Relaxed structures: ZnGa4GeN6

In ZnGa4GeN6, one Ga atom in 12 (site 1 of 2) was replaced by B, Si or Sn. All runs used one cell of 36 atoms, in which the atoms and the lattice relaxed.

ZnGa4GeN6 (Cm), relaxed in r2SCAN+D3(BJ)-ATM:
{"group": "Cm", "cell": {"a": 5.501, "b": 9.533, "c": 5.181, "beta": 90.02}, "sites": [["Ga", "4b", 0.1677, 0.1662, 0.502], ["Ga", "4b", 0.333, 0.3329, 0.0163], ["Ge", "2a", 0.1665, 0.5, 0.5051], ["N", "2a", 0.1791, 0.5, 0.1488], ["N", "2a", 0.3451, 0, 0.6181], ["N", "4b", 0.1601, 0.1726, 0.1336], ["N", "4b", 0.3279, 0.3392, 0.6336], ["Zn", "2a", 0.332, 0, 0.013]]}

B substituting for Ga (site 1 of 2) in ZnGa4GeN6 (Cm), 1 in 12, relaxed in r2SCAN:
36
Lattice="2.7265 4.7244 -5.1456 2.7206 -4.7209 -5.1455 -5.4562 -0.0034 -5.1504" pbc="T T T"
B -0.925 -1.567 -12.922
Ge 1.753 -0.006 -12.851
Ga -0.911 1.517 -12.862
N 0.705 -1.518 -12.266
Ga -1.81 -3.093 -10.269
Ga 0.853 -1.574 -10.265
Zn -1.795 -0.028 -10.292
Zn 3.651 -0.035 -10.189
Ga 0.903 1.579 -10.207
Ga -1.855 3.156 -10.152
N -0.888 -1.617 -9.572
N -0.892 1.619 -9.612
N 1.742 -0.013 -9.543
Ga 1.823 -3.128 -7.718
Ga -0.92 -1.568 -7.691
Ge 1.869 -0.052 -7.701
Ge -3.621 0.05 -7.695
Ga -0.949 1.577 -7.706
Ga 1.812 3.152 -7.713
N 3.703 -0.229 -7.205
N -1.878 0.002 -7.095
N -1.805 -3.197 -7.025
N 0.933 -1.526 -7.024
N 0.981 1.511 -7.002
Ga 0.909 -1.577 -5.06
Zn -1.816 0.002 -5.076
Ga 0.928 1.608 -5.005
N 1.857 -3.102 -4.472
N -0.879 -1.627 -4.458
N -0.887 1.646 -4.481
N -3.712 0.026 -4.404
N 1.768 0 -4.387
N 1.851 3.092 -4.173
N 1.046 1.72 -1.977
N 0.923 -1.5 -1.853
N -1.906 -0.019 -1.949

Si substituting for Ga (site 1 of 2) in ZnGa4GeN6 (Cm), 1 in 12, relaxed in r2SCAN:
36
Lattice="2.7578 4.7769 -5.1896 2.757 -4.7799 -5.1927 -5.5143 -0.0022 -5.191" pbc="T T T"
Si -0.92 -1.601 -12.973
Ge 1.821 0.004 -12.959
Ga -0.914 1.577 -12.967
N 0.783 -1.537 -12.337
Ga -1.832 -3.156 -10.305
Ga 0.895 -1.6 -10.304
Zn -1.818 -0.014 -10.32
Zn 3.682 -0.007 -10.309
Ga 0.922 1.595 -10.3
Ga -1.834 3.185 -10.283
N -0.886 -1.647 -9.665
N -0.887 1.645 -9.695
N 1.769 -0.011 -9.621
Ga 1.822 -3.183 -7.784
Ga -0.926 -1.589 -7.757
Ge -3.662 0.008 -7.763
Ge 1.851 -0.025 -7.764
Ga -0.926 1.576 -7.777
Ga 1.833 3.187 -7.788
N 3.696 -0.153 -7.232
N -1.898 0 -7.17
N -1.813 -3.241 -7.091
N 0.949 -1.544 -7.091
N 0.973 1.538 -7.075
Ga 0.919 -1.601 -5.11
Zn -1.83 -0.001 -5.127
Ga 0.921 1.594 -5.092
N 1.877 -3.136 -4.506
N -0.883 -1.65 -4.507
N -0.886 1.659 -4.51
N -3.752 0.013 -4.435
N 1.779 -0.001 -4.429
N 1.883 3.114 -4.328
N -1.909 -0.015 -1.97
N 1.032 1.681 -1.954
N 0.934 -1.53 -1.885

Si substituting for Ga (site 1 of 2) in ZnGa4GeN6 (Cm), 1 in 12, relaxed in PBEsol:
36
Lattice="2.7567 4.7742 -5.1899 2.7555 -4.7769 -5.193 -5.5112 -0.0023 -5.191" pbc="T T T"
Si -0.919 -1.598 -12.97
Ge 1.824 0.005 -12.959
Ga -0.914 1.576 -12.968
Ga -1.831 -3.155 -10.305
Ga 0.895 -1.599 -10.305
Zn -1.818 -0.014 -10.324
Zn 3.68 -0.008 -10.309
Ga 0.921 1.595 -10.301
Ga -1.833 3.183 -10.284
N -0.889 -1.64 -9.668
N -0.89 1.638 -9.698
N 1.774 -0.011 -9.627
Ga 1.822 -3.182 -7.784
Ga -0.925 -1.587 -7.758
Ge -3.659 0.007 -7.764
Ge 1.849 -0.023 -7.764
Ga -0.925 1.575 -7.779
Ga 1.832 3.186 -7.789
N 3.695 -0.147 -7.221
N -1.893 0 -7.16
N -1.813 -3.235 -7.09
N 0.947 -1.547 -7.09
N 0.969 1.541 -7.074
N -1.969 3.238 -7.142
Ga 0.919 -1.601 -5.111
Zn -1.829 -0.001 -5.129
Ga 0.92 1.594 -5.093
N 1.873 -3.14 -4.508
N -0.886 -1.643 -4.509
N -0.889 1.652 -4.511
N -3.742 0.013 -4.44
N 1.785 -0.001 -4.436
N 1.879 3.118 -4.332
N -1.903 -0.015 -1.959
N 1.027 1.678 -1.952
N 0.932 -1.533 -1.884

Si substituting for Ga (site 1 of 2) in ZnGa4GeN6 (Cm), 1 in 12, relaxed in r2SCAN+D3(BJ)-ATM:
36
Lattice="2.7518 4.7665 -5.1782 2.751 -4.7696 -5.1815 -5.5023 -0.0022 -5.1796" pbc="T T T"
Si -0.918 -1.597 -12.944
Ge 1.817 0.004 -12.931
Ga -0.913 1.573 -12.938
Ga -1.828 -3.15 -10.283
Ga 0.893 -1.596 -10.283
Zn -1.815 -0.014 -10.299
Zn 3.675 -0.008 -10.286
Ga 0.92 1.591 -10.278
Ga -1.83 3.177 -10.261
N -0.886 1.641 -9.673
N -0.885 -1.643 -9.644
N 1.766 -0.012 -9.601
Ga 1.819 -3.177 -7.766
Ga -0.923 1.573 -7.759
Ga 1.829 3.18 -7.77
Ga -0.924 -1.586 -7.739
Ge -3.655 0.008 -7.746
Ge 1.847 -0.025 -7.747
N 3.689 -0.152 -7.215
N -1.894 0 -7.153
N -1.809 -3.234 -7.076
N 0.947 -1.541 -7.075
N 0.97 1.535 -7.06
N -1.969 3.235 -7.128
Ga 0.918 -1.597 -5.099
Zn -1.826 -0.001 -5.116
Ga 0.919 1.591 -5.082
N 1.873 -3.13 -4.496
N -0.882 -1.646 -4.498
N -0.884 1.655 -4.5
N -3.743 0.013 -4.426
N 1.776 -0.001 -4.421
N 1.879 3.107 -4.319
N -1.905 -0.015 -1.964
N 0.932 -1.527 -1.881
N 1.029 1.677 -1.949

Sn substituting for Ga (site 1 of 2) in ZnGa4GeN6 (Cm), 1 in 12, relaxed in r2SCAN:
36
Lattice="2.7827 4.8272 -5.2261 2.7843 -4.8263 -5.2245 -5.5695 0.0018 -5.2267" pbc="T T T"
Ga -0.932 1.643 -13.058
Sn -0.94 -1.595 -13.021
Ge 1.889 0.016 -13.034
Zn 3.705 0.031 -10.41
Ga 0.931 1.618 -10.369
Ga -1.826 3.211 -10.398
Ga -1.864 -3.235 -10.329
Ga 0.953 -1.615 -10.329
Zn -1.858 0.015 -10.343
N -0.888 -1.674 -9.769
N -0.886 1.674 -9.755
N 1.784 0.008 -9.668
Ga 1.827 -3.233 -7.827
Ga -0.934 -1.604 -7.832
Ge -3.714 -0.032 -7.816
Ge 1.817 0.024 -7.811
Ga -0.917 1.59 -7.836
Ga 1.849 3.223 -7.828
N -1.927 -0.002 -7.234
N 3.578 0.119 -7.179
N 0.937 1.557 -7.152
N -1.819 -3.276 -7.146
N 0.956 -1.546 -7.146
N -1.707 3.275 -7.099
Zn -1.845 -0.004 -5.161
Ga 0.913 1.588 -5.171
Ga 0.925 -1.614 -5.143
N 1.892 3.16 -4.645
N 1.888 -3.154 -4.523
N -0.89 -1.669 -4.528
N -0.884 1.662 -4.52
N -3.783 -0.011 -4.44
N 1.777 0 -4.448
N -1.911 0.006 -2.005
N 0.964 -1.56 -1.926
N 0.898 1.447 -1.872

Sn substituting for Ga (site 1 of 2) in ZnGa4GeN6 (Cm), 1 in 12, relaxed in PBEsol:
36
Lattice="2.7807 4.8234 -5.2266 2.7824 -4.8228 -5.2251 -5.5651 0.0017 -5.2269" pbc="T T T"
Ga -0.929 1.64 -13.059
Sn -0.939 -1.593 -13.026
Ge 1.889 0.017 -13.035
Zn 3.701 0.031 -10.411
Ga 0.931 1.617 -10.371
Ga -1.824 3.208 -10.398
Ga -1.862 -3.231 -10.331
Ga 0.951 -1.614 -10.331
Zn -1.856 0.014 -10.346
N -0.891 -1.666 -9.771
N -0.889 1.666 -9.758
N 1.79 0.007 -9.675
Ga 1.825 -3.231 -7.829
Ga -0.934 -1.602 -7.832
Ge -3.708 -0.031 -7.817
Ge 1.818 0.023 -7.811
Ga -0.917 1.587 -7.837
Ga 1.847 3.221 -7.829
N -1.921 -0.002 -7.223
N 3.581 0.117 -7.169
N 0.936 1.56 -7.151
N -1.82 -3.269 -7.145
N 0.953 -1.549 -7.145
N -1.709 3.269 -7.098
Zn -1.844 -0.004 -5.164
Ga 0.912 1.586 -5.171
Ga 0.924 -1.613 -5.144
N 1.888 3.163 -4.649
N 1.883 -3.158 -4.525
N -0.893 -1.661 -4.53
N 1.783 -0.001 -4.454
N -0.888 1.654 -4.522
N -3.772 -0.01 -4.446
N -1.906 0.006 -1.995
N 0.961 -1.561 -1.925
N 0.896 1.451 -1.871

Sn substituting for Ga (site 1 of 2) in ZnGa4GeN6 (Cm), 1 in 12, relaxed in r2SCAN+D3(BJ)-ATM:
36
Lattice="2.7766 4.8168 -5.2144 2.7782 -4.8159 -5.2128 -5.5575 0.0018 -5.215" pbc="T T T"
Sn -0.939 -1.591 -12.992
Ge 1.885 0.016 -13.005
Ga -0.929 1.639 -13.028
Zn 3.697 0.032 -10.387
Ga -1.822 3.204 -10.375
Ga -1.86 -3.228 -10.307
Ga 0.951 -1.611 -10.307
Zn -1.854 0.015 -10.321
Ga 0.929 1.615 -10.347
N -0.886 -1.669 -9.748
N -0.885 1.67 -9.734
N 1.781 0.008 -9.647
Ga 1.823 -3.226 -7.809
Ga -0.932 -1.601 -7.813
Ge -3.706 -0.032 -7.799
Ge 1.813 0.024 -7.793
Ga -0.916 1.587 -7.818
Ga 1.845 3.216 -7.809
N -1.923 -0.002 -7.217
N 3.57 0.12 -7.161
N -1.816 -3.268 -7.13
N 0.953 -1.543 -7.129
N 0.934 1.555 -7.136
N -1.702 3.268 -7.083
Zn -1.841 -0.004 -5.15
Ga 0.911 1.585 -5.16
Ga 0.923 -1.61 -5.132
N 1.888 3.154 -4.636
N 1.884 -3.148 -4.513
N -0.888 -1.665 -4.518
N -0.883 1.657 -4.51
N -3.774 -0.011 -4.431
N 1.773 0 -4.439
N -1.906 0.006 -2
N 0.962 -1.557 -1.922
N 0.895 1.443 -1.868
